Relaxed structures from a DFT study of H on O's site in HfO2 (P21/c); threefold O site

They can include metastable forms, forms that only their symmetry keeps from distorting, and reference structures, such as a clean host or a free molecule. Many lattices were held, and may come from another functional.

A supercell with the defect (1 H, 24 Hf and 47 O atoms, charge +1), relaxed in r2SCAN:
72
Lattice="5.95 -5.1583 -5.2013 5.95 5.1583 -5.2013 9.3195 0 5.1823" pbc="T T T"
Hf 12.766 0.18 -8.932
O 11.343 1.337 -7.869
O 11.745 -1.304 -7.689
O 8.455 0.872 -6.99
H 13.575 0.859 -7.022
Hf 15.325 -0.25 -6.719
Hf 10.15 -0.227 -6.705
Hf 7.256 -2.789 -6.272
Hf 7.27 2.366 -6.29
O 8.983 -1.731 -6.008
O 14.051 -1.644 -6.007
O 8.98 3.459 -5.99
O 15.888 1.236 -5.332
O 10.774 1.259 -5.308
O 6.198 -1.251 -5.084
O 11.282 -1.252 -5.096
O 16.395 -1.257 -5.109
O 6.2 3.911 -5.101
O 13.129 1.646 -4.492
O 7.989 1.746 -4.38
O 7.983 -3.435 -4.344
Hf 9.711 -2.365 -4.114
Hf 14.816 -2.358 -4.128
Hf 9.699 2.792 -4.115
Hf 14.816 2.773 -4.148
Hf 6.834 0.224 -3.683
Hf 11.926 0.202 -3.692
Hf 17.033 0.214 -3.691
O 13.638 -0.881 -3.401
O 18.756 -0.852 -3.418
O 8.561 -0.834 -3.431
O 8.544 4.331 -3.367
O 10.346 -3.837 -2.712
O 5.267 1.349 -2.707
O 10.365 1.326 -2.718
O 15.462 1.325 -2.736
O 5.752 -1.301 -2.491
O 10.859 -1.334 -2.499
O 15.959 -1.329 -2.505
O 10.859 3.824 -2.499
O 12.662 -4.294 -1.823
O 2.466 0.863 -1.783
O 7.575 0.864 -1.788
O 12.685 0.874 -1.829
Hf 4.181 -0.192 -1.527
Hf 9.288 -0.214 -1.535
Hf 14.388 -0.216 -1.536
Hf 11.505 -2.787 -1.092
Hf 6.354 -2.727 -1.058
Hf 11.512 2.343 -1.09
Hf 6.409 2.373 -1.085
O 8.135 -1.783 -0.88
O 13.214 -1.708 -0.805
O 13.213 3.443 -0.823
O 15.008 -3.917 -0.125
O 4.842 1.247 -0.107
O 9.93 1.25 -0.125
O 15.027 1.255 -0.133
O 5.353 -1.267 0.098
O 10.41 -1.258 0.096
O 12.248 -3.443 0.797
O 7.156 1.721 0.788
O 12.239 1.709 0.793
Hf 13.955 -2.354 1.068
Hf 13.946 2.79 1.06
Hf 5.988 0.232 1.501
Hf 11.052 0.211 1.505
O 7.68 -0.888 1.753
O 12.77 -0.863 1.78
O 9.489 1.331 2.475
O 9.99 -1.332 2.69
Hf 8.424 -0.219 3.65

A supercell with the defect (1 H, 48 Hf and 95 O atoms, charge +1), relaxed in r2SCAN:
144
Lattice="-4.2297 10.3166 -5.1886 -4.2297 -10.3166 -5.1886 -6.8102 0 10.3962" pbc="T T T"
Hf -7.589 0.176 -8.909
O -9.01 1.333 -7.848
O -8.619 -1.311 -7.667
O -6.828 -4.283 -6.975
H -6.785 0.851 -6.996
Hf -10.211 -0.224 -6.689
Hf -8.002 -2.791 -6.261
Hf -8.052 2.427 -6.236
O -6.27 3.366 -6.059
O -6.314 -1.643 -5.98
O -4.484 -9.075 -5.293
O -4.481 -3.904 -5.298
O -9.575 1.249 -5.289
O -4.483 1.232 -5.31
O -4.477 6.404 -5.3
O -9.079 -1.252 -5.069
O -9.052 3.884 -5.085
O -7.233 1.652 -4.459
O -7.258 -3.436 -4.386
O -7.27 6.886 -4.366
Hf -5.542 -7.515 -4.108
Hf -10.644 -2.367 -4.096
Hf -5.55 -2.358 -4.102
Hf -5.542 2.777 -4.12
Hf -5.555 7.943 -4.111
Hf -8.437 -4.938 -3.674
Hf -3.344 -4.94 -3.67
Hf -8.436 0.204 -3.662
Hf -3.338 0.215 -3.669
Hf -8.432 5.374 -3.659
Hf -3.345 5.372 -3.672
O -6.717 -6.011 -3.406
O -11.808 -0.858 -3.387
O -6.725 -0.874 -3.377
O -6.719 4.277 -3.423
O -10.001 -3.827 -2.694
O -4.911 -3.817 -2.697
O -9.998 1.327 -2.692
O -4.908 1.333 -2.707
O -4.909 6.494 -2.701
O -4.429 -6.469 -2.483
O -9.506 -1.327 -2.468
O -4.41 -1.324 -2.484
O -9.501 3.827 -2.484
O -4.41 3.832 -2.485
O -7.701 -4.289 -1.783
O -2.62 -4.326 -1.764
O -12.797 0.852 -1.753
O -7.683 0.879 -1.796
O -2.61 0.854 -1.781
O -7.692 6.012 -1.785
Hf -5.998 -5.357 -1.518
Hf -11.072 -0.211 -1.498
Hf -5.977 -0.215 -1.507
Hf -5.975 4.938 -1.514
Hf -8.867 -2.787 -1.062
Hf -3.777 -2.795 -1.074
Hf -8.861 2.368 -1.07
Hf -3.769 2.368 -1.074
Hf -8.865 7.519 -1.07
O -7.14 -6.877 -0.798
O -12.246 -1.71 -0.778
O -7.149 -1.713 -0.79
O -2.049 -1.736 -0.817
O -7.143 3.441 -0.802
O -2.048 3.438 -0.802
O -7.143 8.592 -0.806
O -10.437 -3.9 -0.093
O -5.339 -3.923 -0.095
O -5.325 1.25 -0.101
O -10.426 1.252 -0.093
O -10.429 6.405 -0.095
O -5.336 6.407 -0.107
O -9.933 -6.405 0.121
O -4.838 -1.255 0.116
O -9.94 -1.247 0.132
O -9.932 3.906 0.119
O -4.839 3.908 0.113
O -8.133 -8.596 0.827
O -13.224 -3.426 0.833
O -8.128 -3.438 0.826
O -8.119 1.719 0.816
O -3.018 1.72 0.821
O -8.127 6.877 0.818
O -13.234 1.721 0.88
Hf -6.426 -7.53 1.096
Hf -11.506 -2.367 1.095
Hf -6.409 -2.364 1.093
Hf -11.501 2.791 1.098
Hf -6.402 2.796 1.088
Hf -9.294 -4.945 1.528
Hf -9.281 0.222 1.522
Hf -4.197 0.216 1.522
Hf -9.29 5.367 1.525
O -7.575 -6.017 1.797
O -7.573 -0.857 1.798
O -2.459 -0.841 1.785
O -12.658 4.317 1.787
O -7.572 4.298 1.796
O -12.676 -0.834 1.851
O -10.855 -3.828 2.501
O -5.77 -3.831 2.501
O -10.872 1.317 2.506
O -5.761 1.329 2.496
O -10.861 6.477 2.502
O -10.365 -6.492 2.723
O -10.361 -1.337 2.729
O -5.266 -1.327 2.713
O -10.362 3.82 2.714
O -5.268 3.831 2.712
O -10.365 8.979 2.718
O -8.559 -4.321 3.429
O -8.563 0.852 3.421
O -3.449 0.868 3.409
O -8.555 6.015 3.418
Hf -11.928 -5.368 3.69
Hf -6.836 -5.381 3.69
Hf -11.846 -0.255 3.702
Hf -6.835 -0.216 3.687
Hf -11.929 4.941 3.681
Hf -6.835 4.944 3.685
Hf -9.728 -7.949 4.132
Hf -9.704 -2.815 4.134
Hf -9.717 2.368 4.124
Hf -4.634 2.366 4.119
Hf -9.721 7.512 4.12
O -8.004 -6.899 4.396
O -7.997 -1.731 4.389
O -8.005 3.436 4.392
O -6.2 1.251 5.093
O -10.791 -6.408 5.322
O -10.782 -1.258 5.311
O -5.7 -1.25 5.31
O -10.811 3.903 5.313
O -10.793 9.066 5.309
O -8.99 -3.43 6.028
O -8.999 1.733 6.02
Hf -7.262 -2.368 6.283
Hf -7.27 2.794 6.284
Hf -5.069 0.211 6.722
O -8.43 -0.851 6.981
O -8.436 4.307 6.989
O -6.633 1.328 7.693
Hf -7.705 -0.217 8.869

A supercell with the defect (1 H, 24 Hf and 47 O atoms, charge +1), relaxed in HSE06:
72
Lattice="5.9533 -5.1465 -5.1997 5.9533 5.1465 -5.1997 9.3196 0 5.1751" pbc="T T T"
Hf 12.773 0.175 -8.93
O 11.358 1.332 -7.868
O 11.742 -1.301 -7.687
O 8.469 0.882 -7.002
H 13.588 0.867 -7.033
Hf 15.33 -0.253 -6.719
Hf 10.154 -0.229 -6.706
Hf 7.261 -2.785 -6.268
Hf 7.276 2.358 -6.287
O 8.978 -1.716 -5.993
O 14.049 -1.632 -5.995
O 8.974 3.463 -5.974
O 15.901 1.232 -5.336
O 10.784 1.256 -5.308
O 6.193 -1.252 -5.081
O 11.278 -1.253 -5.096
O 16.393 -1.259 -5.11
O 6.195 3.897 -5.098
O 13.142 1.625 -4.509
O 7.993 -3.443 -4.356
O 8.001 1.726 -4.394
Hf 14.818 2.763 -4.153
Hf 9.713 -2.362 -4.117
Hf 14.818 -2.355 -4.133
Hf 9.7 2.783 -4.117
Hf 6.838 0.221 -3.681
Hf 11.932 0.199 -3.693
Hf 17.04 0.211 -3.693
O 13.633 -0.896 -3.391
O 18.752 -0.867 -3.408
O 8.554 -0.849 -3.417
O 8.539 4.308 -3.354
O 10.356 -3.834 -2.715
O 5.276 1.342 -2.708
O 10.375 1.317 -2.721
O 15.474 1.317 -2.741
O 5.745 -1.298 -2.49
O 10.854 -1.332 -2.501
O 15.955 -1.327 -2.507
O 10.855 3.812 -2.5
O 12.674 -4.274 -1.84
O 2.475 0.873 -1.796
O 7.585 0.873 -1.803
O 12.698 0.884 -1.848
Hf 4.179 -0.193 -1.529
Hf 9.289 -0.217 -1.54
Hf 14.39 -0.218 -1.543
Hf 11.509 -2.783 -1.093
Hf 6.353 -2.721 -1.056
Hf 11.517 2.334 -1.092
Hf 6.413 2.365 -1.086
O 8.127 -1.768 -0.867
O 13.207 -1.693 -0.796
O 13.206 3.445 -0.813
O 15.018 -3.91 -0.132
O 4.85 1.244 -0.11
O 9.94 1.245 -0.13
O 15.038 1.251 -0.14
O 5.346 -1.269 0.097
O 10.404 -1.26 0.093
O 12.259 -3.452 0.777
O 7.165 1.702 0.771
O 12.251 1.687 0.773
Hf 13.955 -2.351 1.06
Hf 13.947 2.78 1.052
Hf 5.99 0.229 1.499
Hf 11.055 0.207 1.502
O 7.672 -0.901 1.763
O 12.762 -0.878 1.789
O 9.498 1.324 2.469
O 9.982 -1.33 2.686
Hf 8.422 -0.221 3.642

A supercell with the defect (1 H, 24 Hf and 47 O atoms, charge +1), relaxed in PBEsol:
72
Lattice="5.9388 -5.1564 -5.1834 5.9388 5.1564 -5.1834 9.2859 0 5.1461" pbc="T T T"
Hf 12.734 0.184 -8.903
O 11.311 1.335 -7.837
O 11.724 -1.309 -7.675
H 13.532 0.841 -6.996
O 8.428 0.851 -6.95
Hf 15.295 -0.257 -6.707
Hf 10.133 -0.234 -6.687
Hf 7.249 2.356 -6.268
Hf 7.236 -2.797 -6.25
O 8.971 -1.75 -6.005
O 14.021 -1.657 -6.009
O 8.969 3.434 -5.99
O 15.841 1.229 -5.317
O 10.745 1.253 -5.287
O 6.191 -1.251 -5.075
O 11.26 -1.252 -5.093
O 16.361 -1.258 -5.111
O 6.193 3.909 -5.095
O 13.09 1.66 -4.469
O 7.961 1.76 -4.353
O 7.955 -3.42 -4.318
Hf 9.691 -2.362 -4.107
Hf 14.784 -2.353 -4.128
Hf 9.679 2.794 -4.108
Hf 14.784 2.776 -4.146
Hf 6.812 0.226 -3.672
Hf 11.889 0.205 -3.688
Hf 16.981 0.216 -3.693
O 13.609 -0.866 -3.417
O 8.547 -0.819 -3.44
O 18.713 -0.835 -3.44
O 8.53 4.342 -3.376
O 10.314 -3.836 -2.704
O 5.249 1.347 -2.691
O 10.331 1.325 -2.709
O 15.413 1.324 -2.731
O 5.744 -1.306 -2.494
O 10.835 -1.339 -2.509
O 15.921 -1.334 -2.521
O 10.836 3.816 -2.51
O 12.618 -4.314 -1.812
O 2.451 0.841 -1.761
O 7.546 0.844 -1.772
O 12.639 0.851 -1.817
Hf 4.176 -0.201 -1.525
Hf 9.268 -0.222 -1.54
Hf 14.353 -0.225 -1.546
Hf 11.466 -2.794 -1.1
Hf 6.334 -2.733 -1.06
Hf 11.474 2.334 -1.097
Hf 6.385 2.364 -1.087
O 8.123 -1.804 -0.902
O 13.184 3.42 -0.85
O 13.184 -1.73 -0.834
O 14.956 -3.92 -0.135
O 4.821 1.244 -0.105
O 9.894 1.245 -0.128
O 14.977 1.249 -0.141
O 5.339 -1.264 0.083
O 10.386 -1.257 0.073
O 12.2 -3.425 0.795
O 7.127 1.734 0.791
O 12.194 1.724 0.792
Hf 13.917 -2.352 1.045
Hf 13.91 2.792 1.038
Hf 5.964 0.236 1.487
Hf 11.013 0.214 1.485
O 7.663 -0.874 1.72
O 12.74 -0.846 1.739
O 9.453 1.331 2.461
O 9.963 -1.337 2.655
Hf 8.401 -0.228 3.621
